Crystal record: In6CrO12 (R-3)

In6CrO12 was derived from In6WO12 (R-3) by replacing W by Cr.

How was it computed?
Structure relaxed by PBEsol in the program VASP. Also run on that structure: r2SCAN (VASP). Relaxed separately: the machine-learned potential CHGNet 0.3.0.

Computing times, on virtual CPUs of a shared server
Method | k-points | One run
PBEsol (VASP) | 3×3×3 | 4 min on 1 CPU
r2SCAN (VASP) | 3×3×3 | 8.2 min on 2 CPUs
CHGNet 0.3.0 | n/a | under 1 s on 1 CPU
One run is the wall time to compute the 19-atom cell from scratch, at fixed geometry with those k-points, plus any analysis of its bands, orbitals and charges, which differs between methods.

A machine-learned potential finds that this structure, once disturbed, distorts and gains at least 6 meV per atom. The properties listed below are for a state with no moment on Cr. In PBEsol, the valence edge lies off the points of symmetry and was only roughly located, which at times puts the hole mass 10% or more off.

What does the calculation predict?
Property | Method and value
Band gap (eV) | PBEsol gives 0.88, r2SCAN gives 1.08
Formation energy (eV/atom) | PBEsol gives −1.591
Volume per atom (Å³) | PBEsol gives 11.95, CHGNet 0.3.0 gives 12.41
Harmonic-mean hole mass (m_e) | PBEsol gives 6.33

In PBEsol the gap is indirect; the valence edge is mainly O p; the conduction edge is mainly Cr d. In GPAW, PBEsol gives a harmonic-mean hole mass of 5.73 m_e.

What is known of its stability?
At 0 K, CHGNet 0.3.0 finds it unstable against strain.

Where are the atoms?
The crystal is trigonal (R-3). Its primitive cell in POSCAR format:
In6CrO12
1.0
4.6924 2.7092 2.9761
-4.6924 2.7092 2.9761
0 -5.4183 2.9761
O In Cr
12 6 1
Direct
0.4045 0.579 0.8242
0.579 0.8242 0.4045
0.8242 0.4045 0.579
0.5955 0.421 0.1758
0.421 0.1758 0.5955
0.1758 0.5955 0.421
0.9636 0.0888 0.2893
0.7107 0.0364 0.9112
0.9112 0.7107 0.0364
0.0364 0.9112 0.7107
0.2893 0.9636 0.0888
0.0888 0.2893 0.9636
0.1367 0.31 0.6061
0.31 0.6061 0.1367
0.6061 0.1367 0.31
0.8633 0.69 0.3939
0.69 0.3939 0.8633
0.3939 0.8633 0.69
0 0 0